Orthorhombic SrZnGa2Sn from first principles

SrZnGa2Sn was modelled from SrAuGa2Sn (Imm2) by replacing Au by Zn.

Structure relaxed by PBEsol in our DFT code. Relaxed separately: the machine-learned potential SevenNet-l3i5.

Computing times, on virtual CPUs of a shared AMD EPYC server
Method | k-points | One run
PBEsol (our DFT code) | 9×9×9 | 65 s on 1 CPU
r2SCAN (our DFT code) | 9×9×9 | 1.8 min on 1 CPU
MGGAC (VASP) | 9×9×9 | not given
HSE06 (our DFT code) | 7×7×7 | 96 s on 4 CPUs
HISS (our DFT code) | 7×7×7 | 94 s on 4 CPUs
SevenNet-l3i5 | n/a | under 1 s on 1 CPU
One run is the wall time to compute the 5-atom cell from scratch, at fixed geometry with those k-points, plus any analysis of its bands, orbitals and charges, which differs between methods.

The plasma energy is the unscreened one, from the bands' slopes on the Fermi surface, which was sampled on a fine grid of its own, and not on the k-mesh. It is not the plasmon's energy, which is shifted by transitions between bands. Among metals that have been measured, Drude fits to optical data mostly come within 10% of such values for simple and noble metals. They are up to about 40% lower for transition metals and their compounds, and lower still for strongly correlated ones. The mean over directions is a root mean square. The resistivity is only the part that phonons cause in a perfect, ordered crystal, by the Boltzmann equation with harmonic phonons and no thermal expansion. In tests, half of 74 compounds measured 1.1 to 2 times r2SCAN's value, or 1.2 to 2.1 times PBEsol's, in part from their defects. A quarter measured more, carbides often several times as much, and a few about a third less than was computed. The mean over directions is the inverse of the mean conductivity, and is near a polycrystal's value.

The crystal is orthorhombic, Imm2 (No. 44), with a = 4.457 Å, b = 4.536 Å, c = 10.981 Å. Its sites are Ga 2a (0, 0, 0.6089), 2b (1/2, 0, 0.2518); Sr 2a (0, 0, 0.0032); Sn 2b (0, 1/2, 0.2544); Zn 2a (0, 0, 0.3867).

At 0 K, PBEsol finds no imaginary vibration in a supercell of 135 atoms.

Property | Method and value
Formation energy (eV/atom) | PBEsol gives −0.395, SevenNet-l3i5 gives −0.377
Volume per atom (Å³) | PBEsol gives 22.20, SevenNet-l3i5 gives 23.43
Resistivity from phonons at 300 K (mean over directions), in μΩ cm | PBEsol gives 27.8
Drude plasma energy (mean over directions), in eV | PBEsol gives 4.04

It has no band gap in PBEsol. It has none in HSE06 or HISS either. Local-orbital BLYP in the program SIESTA disagrees on the volume per atom, giving 25.53 Å³.